Mn2HfZr2S8 (C2/m)

This crystal was built from Mn2Zr3S8 (C2/m) by replacing 33.3% of the Zr by Hf in an ordered pattern.

Method
The geometry is from HSE06 (VASP, 500 eV cutoff) under symmetry constraints. Values from r2SCAN (VASP) and the machine-learned potential PET-OMat-S follow a separate relaxation.

Computing times, on virtual CPUs of a shared Intel Xeon server
Method | k-points | One run
HSE06 (VASP) | 2×2×2 | not given
r2SCAN (VASP) | 5×5×5 | not given
PET-OMat-S | n/a | under 1 s on 1 CPU
PBEsol+DMFT (w2dynamics) | 6×6×6 | 17 min on 8 CPUs
One run is the wall time to compute the 13-atom cell from scratch, at fixed geometry with those k-points, plus any analysis of its bands, orbitals and charges, which differs between methods. Semilocal runs correct the energies, forces and stresses of HSE06 (VASP) for a coarse k-mesh, and a single run's time leaves them out. DMFT's k-points and times are for primitive cells, which can have fewer atoms, and one run covers its bands and all the iterations of its loop.

The formation energy's elemental references include antiferromagnetic fcc Mn and the S8 molecule. The HSE06 k-mesh is coarse, which can put its gap about 0.1 eV off. The spins were started parallel, and another order may lie lower.

Properties
Property | Method and value
Band gap (eV) | HSE06 gives 1.30, r2SCAN gives 0.50
Formation energy (eV/atom) | HSE06 gives −1.523, r2SCAN gives −1.571, PET-OMat-S gives −1.234
Spin moment per atom (μB) | HSE06 gives 0.77, r2SCAN gives 0.77
Volume per atom (Å³) | HSE06 gives 21.86, r2SCAN gives 21.61, PET-OMat-S gives 21.68

In HSE06 the conduction edge is mainly Zr d. PBEsol in the program GPAW disagrees on the band gap, giving 0.00 eV. Local-orbital PBEsol in the program SIESTA disagrees on the band gap, giving 0.07 eV. Dynamical mean-field theory (PBEsol+DMFT in w2dynamics; U = 6 eV and J = 0.76 eV on Mn d; a static U of 3 eV on S p) describes the paramagnet at 600 K. Such results depend on U and J, and a gap is typically 0.6 eV off. The paramagnet is an insulator, whose states are 23% Mn d just below the gap and 3% just above. It has a gap of about 1.0 eV and unscreened d moments of up to 4.8 μB.

Stability
At 0 K, PET-OMat-S finds no imaginary vibration in a supercell of 26 atoms.

Structure
The crystal is monoclinic (C2/m). Its primitive cell in POSCAR format:
Mn2HfZr2S8
1.0
6.0579 -3.669 -0.0246
6.0579 3.669 -0.0246
-0.6757 0 6.3964
S Mn Hf Zr
8 2 1 2
Direct
0.1158 0.1158 0.348
0.8842 0.8842 0.652
0.3806 0.3806 0.6211
0.6194 0.6194 0.3789
0.8885 0.3612 0.8548
0.1115 0.6388 0.1452
0.6388 0.1115 0.1452
0.3612 0.8885 0.8548
0.2825 0.2825 0.9348
0.7175 0.7175 0.0652
0 0 0
0.7457 0.2543 0.5
0.2543 0.7457 0.5